Relaxed structures: GeSn2N4

In GeSn2N4, a fraction x of the Ge atoms was replaced by Hf. Every composition used one cell of 14 atoms with 2 of these sites, and the atoms and the lattice relaxed.

HfGeSn4N8 (Pm), relaxed in PBEsol (Quantum ESPRESSO):
{"group": "Pm", "cell": {"a": 8.412, "b": 3.393, "c": 8.708, "beta": 117.13}, "sites": [["Ge", "1a", 0.1657, 0, 0.4343], ["Hf", "1b", 0.8485, 0.5, 0.5667], ["N", "1a", 0.3002, 0, 0.3138], ["N", "1a", 0.329, 0, 0.6638], ["N", "1a", 0.7194, 0, 0.011], ["N", "1a", 0.9823, 0, 0.6666], ["N", "1b", 0.0283, 0.5, 0.3779], ["N", "1b", 0.3022, 0.5, 0.9878], ["N", "1b", 0.6555, 0.5, 0.316], ["N", "1b", 0.6697, 0.5, 0.6672], ["Sn", "1a", 0.2407, 0, 0.8457], ["Sn", "1a", 0.5969, 0, 0.7437], ["Sn", "1b", 0.3927, 0.5, 0.2502], ["Sn", "1b", 0.7689, 0.5, 0.1554]]}

HfSn2N4 (P21/m), relaxed in PBEsol (Quantum ESPRESSO):
{"group": "P2_1/m", "cell": {"a": 8.358, "b": 3.462, "c": 8.807, "beta": 115.66}, "sites": [["Hf", "2e", 0.1439, 0.25, 0.4428], ["N", "2e", 0.0031, 0.25, 0.6374], ["N", "2e", 0.2873, 0.25, 0.3012], ["N", "2e", 0.2899, 0.75, 0.9812], ["N", "2e", 0.356, 0.25, 0.677], ["Sn", "2e", 0.2516, 0.25, 0.8468], ["Sn", "2e", 0.3776, 0.75, 0.24]]}
